Relaxed structures: Ba2SrIn2As4

In Ba2SrIn2As4, one As atom in 16 (3-fold site) was replaced by Ge or Sb. All runs used one cell of 36 atoms, in which the atoms and the lattice relaxed.

Ba2SrIn2As4 (started in P-1), relaxed in HSE06:
{"group": "C2/m", "cell": {"a": 16.764, "b": 4.354, "c": 7.911, "beta": 109.04}, "sites": [["As", "4i", 0.0244, 0.5, 0.7309], ["As", "4i", 0.214, 0, 0.2033], ["Ba", "4i", 0.1235, 0, 0.5488], ["In", "4i", 0.1684, 0.5, 0.9866], ["Sr", "2a", 0, 0, 0]]}

Ge substituting for As (3-fold site) in Ba2SrIn2As4 (P-1), 1 in 16, relaxed in r2SCAN:
36
Lattice="-5.8056 2.2042 -7.3591 8.3714 6.5958 -0.0805 2.5625 -8.7849 -7.4221" pbc="T T T"
In 2.255 -2.208 -14.743
As -0.201 -2.18 -13.343
As 4.055 -2.184 -12.862
Ba 1.886 -4.381 -11.514
Ba 1.878 0.008 -11.527
Ba 5.812 0 -10.777
Ba -2.549 -2.164 -10.69
As 3.631 -2.197 -9.455
As 3.607 2.203 -9.461
As -4.744 -0.01 -9.382
As 7.878 -2.188 -8.968
As -0.498 -4.389 -8.892
As -0.454 0.019 -8.909
In 5.409 -2.188 -7.559
In 5.399 2.207 -7.566
Sr 2.549 0 -7.46
Sr 2.554 4.415 -7.459
Sr 2.565 -4.372 -7.436
In 8.089 0.012 -7.367
In -2.984 0.077 -7.438
In -0.3 -2.168 -7.31
In -0.346 2.203 -7.197
As 5.629 0.012 -5.968
As 5.621 4.394 -5.988
Ge -2.74 2.21 -5.805
As 9.909 0.016 -5.502
As 1.514 -2.181 -5.437
As 1.63 2.207 -5.442
Ba 7.696 2.224 -4.167
Ba -0.666 0.006 -4.082
Ba 3.252 -0.004 -3.324
Ba 3.26 4.375 -3.348
As 1.013 2.204 -2.029
As 5.334 2.183 -1.555
In 2.816 2.124 -0.102
Sr 8.356 6.575 -0.093

Ge substituting for As (3-fold site) in Ba2SrIn2As4 (P-1), 1 in 16, relaxed in PBEsol:
36
Lattice="-5.749 2.1904 -7.2257 8.237 6.559 -0.0361 2.4839 -8.7361 -7.2472" pbc="T T T"
In 2.171 -2.197 -14.412
As -0.276 -2.176 -13.014
As 3.947 -2.18 -12.492
As 3.979 2.207 -12.475
Ba 1.775 -4.368 -11.281
Ba 1.758 0.003 -11.297
Ba 5.695 -0.003 -10.468
Ba -2.53 -2.149 -10.441
As 3.511 -2.189 -9.296
As 3.499 2.193 -9.317
As 7.721 -2.178 -8.764
As -0.52 -4.364 -8.733
As -0.479 0.022 -8.749
In 5.26 -2.177 -7.357
In 5.246 2.194 -7.364
Sr 2.484 -4.352 -7.256
Sr 2.474 0.003 -7.292
In -2.993 0.073 -7.289
Sr 2.478 4.385 -7.29
In -0.309 -2.158 -7.158
In 7.946 0.012 -7.169
In -0.356 2.19 -7.052
As 5.492 0.01 -5.771
As 5.487 4.376 -5.796
Ge -2.739 2.193 -5.655
As 1.484 -2.168 -5.251
As 1.596 2.193 -5.272
Ba 7.517 2.215 -4.073
Ba -0.696 0.008 -4.023
Ba 3.204 0.005 -3.204
Ba 3.214 4.344 -3.229
As 1.013 -2.196 -2.034
As 0.969 2.194 -2.024
As 5.256 2.17 -1.528
In 2.751 2.114 -0.078
Sr 8.221 6.543 -0.038

Ge substituting for As (3-fold site) in Ba2SrIn2As4 (P-1), 1 in 16, relaxed in HSE06:
36
Lattice="-5.8166 2.1937 -7.3416 8.3763 6.584 -0.0659 2.5586 -8.7784 -7.4082" pbc="T T T"
In 2.239 -2.219 -14.711
As -0.217 -2.193 -13.306
As 4.027 -2.201 -12.819
Ba 1.875 -4.384 -11.485
Ba 1.875 -0.012 -11.49
Ba -2.563 -2.164 -10.667
Ba 5.802 -0.007 -10.742
As 3.645 -2.196 -9.435
As -4.733 -0.013 -9.368
As 3.601 2.195 -9.437
As -0.511 -4.391 -8.877
As 7.879 -2.19 -8.943
As -0.456 0.016 -8.886
In 5.41 -2.191 -7.528
In 5.392 2.193 -7.534
Sr 2.559 -4.363 -7.42
Sr 2.543 -0.018 -7.435
In -2.991 0.064 -7.41
Sr 2.547 4.407 -7.433
In -0.312 -2.173 -7.301
In 8.089 0.004 -7.342
In -0.348 2.191 -7.176
As 5.616 4.373 -5.957
As 5.633 0.004 -5.942
Ge -2.744 2.201 -5.781
As 9.911 0.004 -5.47
As 1.487 -2.192 -5.413
As 1.626 2.192 -5.409
Ba -0.669 -0.007 -4.07
Ba 7.7 2.213 -4.146
Ba 3.253 -0.008 -3.309
Ba 3.256 4.377 -3.336
As 1.016 2.205 -2.041
As 5.334 2.175 -1.545
In 2.815 2.125 -0.098
Sr 8.36 6.555 -0.081

Sb substituting for As (3-fold site) in Ba2SrIn2As4 (P-1), 1 in 16, relaxed in r2SCAN:
36
Lattice="-5.8515 2.1885 -7.4777 8.4176 6.5635 -0.0604 2.5652 -8.7496 -7.5354" pbc="T T T"
In 2.259 -2.177 -14.94
As -0.207 -2.166 -13.519
As 4.043 -2.173 -13.06
Ba 1.884 0.007 -11.672
Ba 1.944 -4.34 -11.621
Ba -2.623 -2.211 -10.909
Ba 5.725 0.002 -10.87
As 3.638 -2.196 -9.535
As -4.758 -0.013 -9.519
As 3.624 2.196 -9.538
As 7.892 -2.186 -9.092
As -0.505 -0.012 -9.052
As -0.533 -4.377 -9.035
In 5.429 -2.188 -7.655
In -2.965 -0.064 -7.653
In 5.423 2.19 -7.66
Sr 10.958 -2.18 -7.616
Sr 2.557 -4.385 -7.533
Sr 2.567 -0.007 -7.524
In 8.098 0.004 -7.468
Sr 2.565 4.389 -7.534
In -0.294 -2.199 -7.414
In -0.242 2.19 -7.448
As 5.638 0.001 -6.044
As 5.657 4.357 -6.049
Sb -2.818 2.19 -5.873
As 9.879 -0.002 -5.583
As 1.481 -2.198 -5.519
As 1.493 2.192 -5.511
Ba 7.748 2.183 -4.191
Ba -0.618 -0.031 -4.098
Ba 3.259 0 -3.409
Ba 3.257 4.401 -3.434
As 1.098 2.202 -2.051
As 5.348 2.203 -1.573
In 2.884 2.254 -0.178

Sb substituting for As (3-fold site) in Ba2SrIn2As4 (P-1), 1 in 16, relaxed in PBEsol:
36
Lattice="-5.7888 2.1759 -7.3489 8.2823 6.5229 -0.0249 2.4912 -8.6927 -7.3673" pbc="T T T"
In 2.177 -2.158 -14.633
As -0.272 -2.153 -13.204
As 3.938 -2.149 -12.723
Ba 1.827 -4.295 -11.392
Ba 1.782 0.01 -11.441
Ba -2.597 -2.204 -10.673
Ba 5.601 0.006 -10.593
As 3.52 -2.178 -9.366
As -4.726 -0.017 -9.411
As 3.502 2.185 -9.369
As -0.552 -4.354 -8.889
As 7.737 -2.167 -8.91
As -0.521 -0.015 -8.91
In 5.292 -2.173 -7.462
In -2.962 -0.062 -7.507
In 5.288 2.179 -7.469
Sr 2.486 -4.358 -7.365
Sr 2.492 4.364 -7.362
In -0.298 -2.185 -7.274
Sr 2.488 -0.004 -7.343
In 7.956 0.004 -7.288
In -0.247 2.179 -7.309
As 5.511 0.003 -5.858
As 5.53 4.333 -5.864
Sb -2.807 2.18 -5.74
As 9.715 -0.003 -5.375
As 1.439 -2.188 -5.33
As 1.437 2.182 -5.309
Ba 7.577 2.165 -4.091
Ba -0.667 -0.037 -4.036
Ba 3.227 -0.003 -3.302
Ba 3.218 4.383 -3.33
As 1.067 2.192 -2.085
As 5.269 2.197 -1.561
In 2.822 2.241 -0.167
Sr -0.016 0.006 -0.031

Sb substituting for As (3-fold site) in Ba2SrIn2As4 (P-1), 1 in 16, relaxed in HSE06:
36
Lattice="-5.8645 2.1844 -7.4686 8.4238 6.551 -0.0507 2.56 -8.7348 -7.5182" pbc="T T T"
In 2.243 -2.174 -14.913
As -0.221 -2.164 -13.488
As 4.02 -2.171 -13.024
Ba 1.936 -4.337 -11.599
Ba 1.876 0.005 -11.648
Ba -2.642 -2.208 -10.888
Ba 5.717 0.001 -10.841
As 3.643 -2.194 -9.518
As -4.76 -0.012 -9.51
As 3.628 2.192 -9.52
As 7.889 -2.184 -9.069
As -0.543 -4.369 -9.022
As -0.516 -0.013 -9.039
In 5.429 -2.186 -7.629
Sr 10.963 -2.177 -7.587
In -2.973 -0.064 -7.634
In 5.422 2.184 -7.633
Sr 2.552 -4.377 -7.515
Sr 2.562 -0.009 -7.506
In 8.094 0.002 -7.45
Sr 2.559 4.381 -7.515
In -0.306 -2.196 -7.405
In -0.253 2.185 -7.442
As 5.636 0 -6.022
As 5.654 4.348 -6.026
Sb -2.828 2.186 -5.86
As 9.869 -0.003 -5.556
As 1.463 -2.195 -5.502
As 1.473 2.186 -5.495
Ba 7.752 2.179 -4.176
Ba -0.622 -0.028 -4.093
Ba 3.254 -0.001 -3.397
Ba 3.251 4.392 -3.42
As 1.11 2.198 -2.05
As 5.35 2.199 -1.568
In 2.89 2.25 -0.167
